ScAlPAs (R3m)

This crystal was built from InAlPAs (R3m; itself made from AlAs by substitution) by replacing In by Tl, then replacing Tl by Sc.

Structure relaxed by r2SCAN in our DFT code. Relaxed separately: the hybrid HSE06 (our DFT code), PBEsol (our DFT code) and the machine-learned potential MACE-MPA-0+D3(BJ).

Computing times, on virtual CPUs of a shared AMD EPYC server
Method | k-points | One run
r2SCAN (our DFT code) | 7×7×7 | 59 s on 1 CPU
PBEsol (our DFT code) | 7×7×7 | 44 s on 1 CPU
r2SCAN+D3(BJ)-ATM (our DFT code) | 7×7×7 | 36 s on 1 CPU
MS1 (VASP) | 7×7×7 | not given
sX-LDA (VASP) | 4×4×4 | not given
HSE06 (our DFT code) | 4×4×4 | 48 s on 2 CPUs
MACE-MPA-0+D3(BJ) | n/a | under 1 s on 1 CPU
One run is the wall time to compute the 8-atom cell from scratch, at fixed geometry with those k-points, plus any analysis of its bands, orbitals and charges, which differs between methods. Semilocal runs correct the energies, forces and stresses of HSE06 (our DFT code) for a coarse k-mesh, and a single run's time leaves them out.

The formation energy's elemental references include orthorhombic P. The HSE06 k-mesh is coarse, which can put its gap about 0.05 eV off.

Trigonal, R3m (No. 160, hexagonal axes), with a = 4.076 Å, c = 40.741 Å
Al 3a (0, 0, 0.5004), 3a (0, 0, 0.2471)
P 3a (0, 0, 0.6889), 3a (0, 0, 0.4421)
As 3a (0, 0, 0.1866), 3a (0, 0, 0.9337)
Sc 3a (0, 0, 0.9992), 3a (0, 0, 0.7521)

Band gap (eV): r2SCAN gives 1.24, HSE06 gives 1.57, PBEsol gives 0.88
Formation energy (eV/atom): r2SCAN gives −0.883, HSE06 gives −0.872, PBEsol gives −0.662, MACE-MPA-0+D3(BJ) gives −0.635
Volume per atom (Å³): r2SCAN gives 24.42, HSE06 gives 24.45, PBEsol gives 24.06, MACE-MPA-0+D3(BJ) gives 23.96
Bulk modulus (GPa): PBEsol gives 68
Harmonic-mean electron mass (m_e): r2SCAN gives 1.686, HSE06 gives 1.172, PBEsol gives 1.400
Harmonic-mean hole mass (m_e): r2SCAN gives 0.41, HSE06 gives 0.39, PBEsol gives 0.38
Mean electronic permittivity: PBEsol gives 9.38
Shear modulus (GPa): PBEsol gives 9
Highest TO phonon at Γ (cm⁻¹): r2SCAN gives 422, PBEsol gives 415, MACE-MPA-0+D3(BJ) gives 391

In r2SCAN the gap is indirect; the valence edge is mainly As p; the conduction edge is mainly Sc d.

At 0 K, r2SCAN finds no imaginary vibration at the zone centre, though PBEsol finds a vibration that is very soft or unstable.